Crystal record: Cs2Ba2BiSb (P-4m2)

This crystal was built from KBaSb (F-43m) by making a 2 + 2 superlattice of Sb and Bi (001) planes, then replacing K by Cs.

The geometry is from HSE06 (our DFT code, 420 eV cutoff) under symmetry constraints. Values from r2SCAN (our DFT code) and the machine-learned potential PET-MAD-S 1.6 follow a separate relaxation.

Computing times, on virtual CPUs of a shared AMD EPYC server
Method | k-points | One run
HSE06 (our DFT code) | 3×3×1 | 50 s on 2 CPUs
r2SCAN (our DFT code) | 5×5×2 | 63 s on 2 CPUs
r2SCAN+D3(BJ)-ATM (our DFT code) | 5×5×2 | 72 s on 1 CPU
PBE0 (our DFT code) | 3×3×1 | 58 s on 2 CPUs
PET-MAD-S 1.6 | n/a | under 1 s on 1 CPU
One run is the wall time to compute the 12-atom cell from scratch, at fixed geometry with those k-points, plus any analysis of its bands, orbitals and charges, which differs between methods. Semilocal runs correct the energies, forces and stresses of HSE06 (our DFT code) and PBE0 (our DFT code) for a coarse k-mesh, and a single run's time leaves them out.

Spin-orbit coupling is left out of the properties listed below, though the crystal holds Bi and Sb. The HSE06 k-mesh is coarse, which can put its gap about 0.05 eV off.

Method | Band gap (eV) | Formation energy (eV/atom) | Volume per atom (Å³) | Bulk modulus (GPa)
HSE06 | 1.18 | −0.742 | 53.85 | n/a
r2SCAN | 1.02 | −0.818 | 54.04 | n/a
PET-MAD-S 1.6 | n/a | −0.852 | 53.75 | 16

PBE0 typically makes a semiconductor's gap 0.5 eV too wide. The hybrid PBE0 in our DFT code disagrees on the band gap, giving 1.78 eV. GAM typically makes a semiconductor's gap 0.7 eV too narrow. GAM in the program VASP disagrees on the band gap, giving 0.47 eV.

At 0 K, HSE06 finds no imaginary vibration at the zone centre, though PBEsol in our DFT code finds a vibration that is very soft or unstable.

The crystal is tetragonal (P-4m2). Its primitive cell in extended XYZ format, in Å:
12
Lattice="0 0 6.1121 -6.1121 0 0 0 -17.2963 0" pbc="T T T"
Cs 0 -17.25 0
Cs 0 -8.694 0
Cs -3.056 -4.324 3.056
Cs -3.056 -12.972 3.056
Bi 0 -2.132 3.056
Bi -3.056 -6.516 0
Sb 0 -10.84 3.056
Sb -3.056 -15.104 0
Ba -3.056 -17.229 3.056
Ba -3.056 -8.715 3.056
Ba 0 -4.324 0
Ba 0 -12.972 0